Crystal record: TlPbI3 (R-3)

This crystal was derived from TlSnCl3 (R-3; itself a constructed crystal) by replacing Cl by I, then replacing Sn by Pb.

How was it computed?
The geometry is from PBEsol (our DFT code, 420 eV cutoff) under symmetry constraints. Values from the hybrid HSE06 (our DFT code) and the machine-learned potential PET-OMat-S follow a separate relaxation.

Computing times, on virtual CPUs of a shared AMD EPYC server
Method | k-points | One run
PBEsol (our DFT code) | 4×4×4 | 35 s on 1 CPU
r2SCAN (VASP) | 4×4×4 | not given
mTASK (VASP) | 4×4×4 | not given
HSE06 (our DFT code) | 2×2×2 | 27 s on 2 CPUs
HISS (our DFT code) | 2×2×2 | 77 s on 1 CPU
PET-OMat-S | n/a | under 1 s on 1 CPU
One run is the wall time to compute the 10-atom cell from scratch, at fixed geometry with those k-points, plus any analysis of its bands, orbitals and charges, which differs between methods. Semilocal runs correct the energies, forces and stresses of HSE06 (our DFT code) and HISS (our DFT code) for a coarse k-mesh, and a single run's time leaves them out.

Spin-orbit coupling is left out of the properties listed below, though the crystal holds I, Pb and Tl. The formation energy's elemental references include the I2 molecule. The HSE06 k-mesh is coarse, which can put its gap about 0.05 eV off.

What does the calculation predict?
Property | Method and value
Band gap (eV) | PBEsol gives 2.17, HSE06 gives 3.09
Formation energy (eV/atom) | PBEsol gives −0.777, HSE06 gives −0.807, PET-OMat-S gives −0.791
Volume per atom (Å³) | PBEsol gives 44.75, HSE06 gives 48.14, PET-OMat-S gives 48.63
Mean static permittivity | PBEsol gives 15.1
Bulk modulus (GPa) | PBEsol gives 15, HSE06 gives 13, PET-OMat-S gives 13
Harmonic-mean hole mass (m_e) | PBEsol gives 0.48, HSE06 gives 0.54

In PBEsol the gap is indirect; the valence edge is mainly I p.

What has been measured?
A sample of this composition has been made, with a cell that fits Cmcm (Conrad et al., 2026).

What is known of its stability?
At 0 K, PBEsol finds no imaginary vibration at the zone centre.

Where are the atoms?
data_TlPbI3
_symmetry_space_group_name_H-M 'R-3'
_symmetry_Int_Tables_number 148
_cell_length_a 8.213
_cell_length_b 8.213
_cell_length_c 22.982
_cell_angle_alpha 90
_cell_angle_beta 90
_cell_angle_gamma 120
loop_
_atom_site_label
_atom_site_fract_x
_atom_site_fract_y
_atom_site_fract_z
I1 0.0321 0.3218 0.2514
Pb1 0 0 0.3369
Tl1 0 0 0.1484

Tl has 6 I at 3.41 to 3.46 Å; Pb has 6 I at 3.20 to 3.22 Å.